Trigonal NbReS2Te2 from first principles

This crystal was modelled from NbWS2Te2 (P3m1; itself made from WS2 by substitution) by replacing W by Re.

Method
We optimised the atoms and lattice with plane-wave PBE+D3(BJ) in VASP, keeping the symmetry.

Computing times, on virtual CPUs of a shared server
Method | k-points | One run
PBE+D3(BJ) (VASP) | 12×12×3 | 2.5 min on 1 CPU
r2SCAN+rVV10 (VASP) | 12×12×3 | 9.9 min on 1 CPU
One run is the wall time to compute the 6-atom cell from scratch, at fixed geometry with those k-points, plus any analysis of its bands, orbitals and charges, which differs between methods.

A machine-learned potential finds that this structure, once disturbed, distorts and gains at least 9 meV per atom. The density of states is a broadened average over interpolated bands, and can be 20% or more from the value at the Fermi level itself. The formation energy's elemental references include the S8 molecule.

Structure
The crystal is trigonal, P3m1 (No. 156), with a = 3.421 Å, c = 12.470 Å. Its sites are S 1b (1/3, 2/3, 0.3897), 1c (2/3, 1/3, 0.6178); Nb 1c (2/3, 1/3, 0.2741); Te 1c (2/3, 1/3, 0.8757), 1b (1/3, 2/3, 0.1163); Re 1b (1/3, 2/3, 0.7263).

Properties
Property | PBE+D3(BJ)
Formation energy (eV/atom) | −0.429
Volume per atom (Å³) | 21.07
Density of states at E_F (states/eV per atom) | 0.85

It has no band gap in PBE+D3(BJ), and the states at the Fermi level are mainly Re d and Nb d.